Relaxed structures: TaNbO5

In TaNbO5, one Ta atom in 4 was replaced by V or Mo. All runs used one cell of 28 atoms, in which the atoms and the lattice relaxed.

V substituting for Ta in TaNbO5 (P21/m), 1 in 4, relaxed in PBEsol (VASP):
28
Lattice="-1.8266 0 -6.4743 7.6577 0 -0.1484 0 -7.5884 0" pbc="T T T"
O 4.852 -5.691 -5.878
O 4.99 -1.897 -5.765
O 1.002 -5.691 -5.701
O 1.068 -1.897 -5.513
O 3.141 -7.563 -5.182
Nb -0.943 -5.691 -5.174
Nb 2.878 -5.691 -5.242
O 3.141 -3.82 -5.182
O -0.848 -3.726 -5.23
Ta 2.99 -1.897 -5.179
O -0.848 -0.068 -5.23
V -0.755 -1.897 -4.985
O 6.599 -5.691 -3.461
O 2.727 -5.691 -3.327
O -0.763 -1.897 -3.339
O 3.073 -1.897 -3.257
O 6.56 -3.753 -1.626
O 6.56 -0.041 -1.626
Ta 2.771 -5.691 -1.45
Ta 6.599 -5.691 -1.531
Nb 2.946 -1.897 -1.387
Nb 6.824 -1.897 -1.29
O 2.843 -3.789 -1.248
O 2.843 -0.005 -1.248
O 0.868 -5.691 -0.954
O 4.713 -5.691 -0.966
O 1.012 -1.897 -0.962
O 4.793 -1.897 -0.785

Mo substituting for Ta in TaNbO5 (P21/m), 1 in 4, spin-polarized, relaxed in PBEsol (VASP):
28
Lattice="-1.9516 0 -6.5002 7.6526 0 -0.0001 0 -7.6933 0" pbc="T T T"
O 0.931 -5.77 -5.652
O 4.764 -5.77 -5.664
O 0.87 -1.923 -5.597
O 4.768 -1.923 -5.639
O 2.844 -7.686 -5.199
O 2.844 -3.854 -5.199
O -1 -3.812 -5.171
Mo -1.014 -1.923 -5.162
Ta 2.809 -1.923 -5.2
O -1 -0.035 -5.171
Nb -0.979 -5.77 -5.133
Nb 2.855 -5.77 -5.116
O 2.787 -1.923 -3.267
O 6.621 -1.923 -3.307
O -0.968 -5.77 -3.25
O 2.876 -5.77 -3.232
Nb 2.813 -1.923 -1.399
Nb 6.663 -1.923 -1.391
Ta 2.886 -5.77 -1.321
Ta 6.708 -5.77 -1.339
O 2.896 -3.832 -1.276
O 6.729 -3.833 -1.343
O 2.896 -0.015 -1.276
O 6.729 -0.014 -1.343
O 0.975 -5.77 -0.855
O 4.803 -5.77 -0.851
O 0.942 -1.923 -0.829
O 4.769 -1.923 -0.822
